Relaxed structures: Ge

In pure Ge, one Ge atom in 32 (site 2 of 2) was replaced by Be, Rh or Re. All runs used one cell of 32 atoms, in which the atoms and the lattice relaxed.

Be substituting for Ge (site 2 of 2) in Ge (P63/mmc), 1 in 32, relaxed in r2SCAN (VASP):
{"group": "P3m1", "cell": {"a": 7.94, "c": 13.149}, "sites": [["Be", "1a", 0, 0, 0.1603], ["Ge", "1a", 0, 0, 0.3296], ["Ge", "1b", "1/3", "2/3", 0.0949], ["Ge", "1b", "1/3", "2/3", 0.4053], ["Ge", "1b", "1/3", "2/3", 0.5914], ["Ge", "1b", "1/3", "2/3", 0.9089], ["Ge", "1c", "2/3", "1/3", 0.6576], ["Ge", "1c", "2/3", "1/3", 0.8451], ["Ge", "3d", 0.1662, 0.3325, 0.844], ["Ge", "3d", 0.1667, 0.3333, 0.6567], ["Ge", "3d", 0.3093, 0.1547, 0.0963], ["Ge", "3d", 0.327, 0.1635, 0.4062], ["Ge", "3d", 0.3336, 0.1668, 0.9113], ["Ge", "3d", 0.3337, 0.1669, 0.5918], ["Ge", "3d", 0.501, 0.0019, 0.3417], ["Ge", "3d", 0.5031, 0.0062, 0.1543]]}

Be substituting for Ge (site 2 of 2) in Ge (P63/mmc), 1 in 32, relaxed in PBEsol (GPAW):
{"group": "P3m1", "cell": {"a": 7.949, "c": 13.162}, "sites": [["Be", "1a", 0, 0, 0.1597], ["Ge", "1a", 0, 0, 0.3285], ["Ge", "1b", "1/3", "2/3", 0.0956], ["Ge", "1b", "1/3", "2/3", 0.4047], ["Ge", "1b", "1/3", "2/3", 0.591], ["Ge", "1b", "1/3", "2/3", 0.9094], ["Ge", "1c", "2/3", "1/3", 0.6577], ["Ge", "1c", "2/3", "1/3", 0.8452], ["Ge", "3d", 0.1662, 0.3323, 0.8441], ["Ge", "3d", 0.1667, 0.3335, 0.6568], ["Ge", "3d", 0.307, 0.1535, 0.0969], ["Ge", "3d", 0.3264, 0.1632, 0.4061], ["Ge", "3d", 0.3337, 0.1669, 0.5917], ["Ge", "3d", 0.3337, 0.1669, 0.9118], ["Ge", "3d", 0.5012, 0.0024, 0.3413], ["Ge", "3d", 0.5038, 0.0076, 0.1539]]}

Rh substituting for Ge (site 2 of 2) in Ge (P63/mmc), 1 in 32, relaxed in r2SCAN (VASP):
{"group": "P3m1", "cell": {"a": 8.013, "c": 13.082}, "sites": [["Ge", "1a", 0, 0, 0.3356], ["Ge", "1b", "1/3", "2/3", 0.0938], ["Ge", "1b", "1/3", "2/3", 0.4069], ["Ge", "1b", "1/3", "2/3", 0.5939], ["Ge", "1b", "1/3", "2/3", 0.9067], ["Ge", "1c", "2/3", "1/3", 0.6543], ["Ge", "1c", "2/3", "1/3", 0.8464], ["Ge", "3d", 0.0005, 0.5003, 0.344], ["Ge", "3d", 0.0008, 0.5004, 0.156], ["Ge", "3d", 0.1665, 0.333, 0.8448], ["Ge", "3d", 0.1665, 0.333, 0.6558], ["Ge", "3d", 0.3256, 0.1628, 0.0966], ["Ge", "3d", 0.3316, 0.1658, 0.9084], ["Ge", "3d", 0.332, 0.166, 0.5925], ["Ge", "3d", 0.3323, 0.1661, 0.4046], ["Rh", "1a", 0, 0, 0.1541]]}

Rh substituting for Ge (site 2 of 2) in Ge (P63/mmc), 1 in 32, relaxed in PBEsol (GPAW):
{"group": "P3m1", "cell": {"a": 8.029, "c": 13.084}, "sites": [["Ge", "1a", 0, 0, 0.334], ["Ge", "1b", "1/3", "2/3", 0.094], ["Ge", "1b", "1/3", "2/3", 0.407], ["Ge", "1b", "1/3", "2/3", 0.5943], ["Ge", "1b", "1/3", "2/3", 0.9067], ["Ge", "1c", "2/3", "1/3", 0.6545], ["Ge", "1c", "2/3", "1/3", 0.8469], ["Ge", "3d", 0.0004, 0.5002, 0.1556], ["Ge", "3d", 0.0007, 0.5004, 0.3438], ["Ge", "3d", 0.1664, 0.3327, 0.6558], ["Ge", "3d", 0.1664, 0.3328, 0.845], ["Ge", "3d", 0.3233, 0.1617, 0.0975], ["Ge", "3d", 0.3315, 0.1657, 0.9089], ["Ge", "3d", 0.3318, 0.1659, 0.404], ["Ge", "3d", 0.332, 0.166, 0.5923], ["Rh", "1a", 0, 0, 0.1538]]}

Rh substituting for Ge (site 2 of 2) in Ge (P63/mmc), 1 in 32, relaxed in vdW-DF3-opt1 (Quantum ESPRESSO):
{"group": "P3m1", "cell": {"a": 8.014, "c": 13.074}, "sites": [["Ge", "1a", 0, 0, 0.3353], ["Ge", "1b", "1/3", "2/3", 0.094], ["Ge", "1b", "1/3", "2/3", 0.407], ["Ge", "1b", "1/3", "2/3", 0.5942], ["Ge", "1b", "1/3", "2/3", 0.9068], ["Ge", "1c", "2/3", "1/3", 0.6544], ["Ge", "1c", "2/3", "1/3", 0.8468], ["Ge", "3d", 0.0006, 0.5003, 0.1557], ["Ge", "3d", 0.0007, 0.5004, 0.3438], ["Ge", "3d", 0.1664, 0.3328, 0.6557], ["Ge", "3d", 0.1665, 0.3329, 0.8449], ["Ge", "3d", 0.3241, 0.1621, 0.0969], ["Ge", "3d", 0.3314, 0.1657, 0.9086], ["Ge", "3d", 0.3321, 0.166, 0.5924], ["Ge", "3d", 0.3323, 0.1662, 0.4043], ["Rh", "1a", 0, 0, 0.1544]]}

Re substituting for Ge (site 2 of 2) in Ge (P63/mmc), 1 in 32, spin-polarized, relaxed in r2SCAN (VASP) (doubtful: two programs disagree under PBEsol):
{"group": "P3m1", "cell": {"a": 8.001, "c": 13.173}, "sites": [["Ge", "1a", 0, 0, 0.341], ["Ge", "1b", "1/3", "2/3", 0.0941], ["Ge", "1b", "1/3", "2/3", 0.407], ["Ge", "1b", "1/3", "2/3", 0.5932], ["Ge", "1b", "1/3", "2/3", 0.9078], ["Ge", "1c", "2/3", "1/3", 0.6564], ["Ge", "1c", "2/3", "1/3", 0.8439], ["Ge", "3d", 0.0001, 0.5, 0.3434], ["Ge", "3d", 0.0001, 0.5, 0.1556], ["Ge", "3d", 0.1666, 0.3333, 0.6566], ["Ge", "3d", 0.1668, 0.3337, 0.8441], ["Ge", "3d", 0.3255, 0.1628, 0.0935], ["Ge", "3d", 0.3333, 0.1667, 0.9067], ["Ge", "3d", 0.3336, 0.1668, 0.5931], ["Ge", "3d", 0.3337, 0.1669, 0.4069], ["Re", "1a", 0, 0, 0.1568]]}

Re substituting for Ge (site 2 of 2) in Ge (P63/mmc), 1 in 32, spin-polarized, relaxed in PBEsol (GPAW) (doubtful: two programs disagree under PBEsol):
{"group": "P3m1", "cell": {"a": 8.008, "c": 13.206}, "sites": [["Ge", "1a", 0, 0, 0.3397], ["Ge", "1b", "1/3", "2/3", 0.0947], ["Ge", "1b", "1/3", "2/3", 0.4069], ["Ge", "1b", "1/3", "2/3", 0.593], ["Ge", "1b", "1/3", "2/3", 0.9084], ["Ge", "1c", "2/3", "1/3", 0.6571], ["Ge", "1c", "2/3", "1/3", 0.8442], ["Ge", "3d", 0, 0.5, 0.3428], ["Ge", "3d", 0.1665, 0.333, 0.6569], ["Ge", "3d", 0.1668, 0.3336, 0.844], ["Ge", "3d", 0.3221, 0.161, 0.0939], ["Ge", "3d", 0.3331, 0.1665, 0.9071], ["Ge", "3d", 0.3334, 0.1667, 0.4068], ["Ge", "3d", 0.3339, 0.1669, 0.5927], ["Ge", "3d", 0.5003, 0.0006, 0.1552], ["Re", "1a", 0, 0, 0.1574]]}
